Relaxed structures: ScGaAl2N4

One point defect at a time was put into ScGaAl2N4: N vacancy (next to 3 Ga and 1 Sc); Al-on-Ga antisite. The perfect cell has 32 atoms. Its lattice was held, and the atoms relaxed.

A neutral N vacancy (next to 3 Ga and 1 Sc) in ScGaAl2N4 (P3m1), 32-atom cell, spin-polarized, relaxed in PBEsol (VASP):
{"group": "P3m1", "cell": {"a": 6.437, "c": 10.342}, "sites": [["Al", "1a", 0, 0, 0.0026], ["Al", "1c", "2/3", "1/3", 0.239], ["Al", "3d", 0.0002, 0.5001, 0.0025], ["Al", "3d", 0.1654, 0.3309, 0.2408], ["Ga", "1c", "2/3", "1/3", 0.7609], ["Ga", "3d", 0.1627, 0.3254, 0.7584], ["N", "1a", 0, 0, 0.1854], ["N", "1c", "2/3", "1/3", 0.4209], ["N", "1c", "2/3", "1/3", 0.9516], ["N", "3d", 0.001, 0.5005, 0.1874], ["N", "3d", 0.1625, 0.3249, 0.4233], ["N", "3d", 0.1664, 0.3327, 0.9498], ["N", "3d", 0.5007, 0.0013, 0.6999], ["Sc", "1a", 0, 0, 0.5098], ["Sc", "3d", 0.5001, 0.0003, 0.4941]]}

A neutral Al-on-Ga antisite in ScGaAl2N4 (P3m1), 32-atom cell, relaxed in PBEsol (VASP):
{"group": "P3m1", "cell": {"a": 6.437, "c": 10.342}, "sites": [["Al", "1a", 0, 0, 0.2395], ["Al", "1a", 0, 0, 0.7625], ["Al", "1b", "1/3", "2/3", 0.0032], ["Al", "3d", 0.3325, 0.1662, 0.0021], ["Al", "3d", 0.5003, 0.0005, 0.2392], ["Ga", "3d", 0, 0.5, 0.7608], ["N", "1a", 0, 0, 0.422], ["N", "1a", 0, 0, 0.9477], ["N", "1b", "1/3", "2/3", 0.1875], ["N", "1b", "1/3", "2/3", 0.7003], ["N", "3d", 0.0002, 0.5001, 0.9515], ["N", "3d", 0.3258, 0.1629, 0.7034], ["N", "3d", 0.3329, 0.1665, 0.1866], ["N", "3d", 0.5005, 0.0011, 0.4218], ["Sc", "1b", "1/3", "2/3", 0.4938], ["Sc", "3d", 0.333, 0.1665, 0.4959]]}
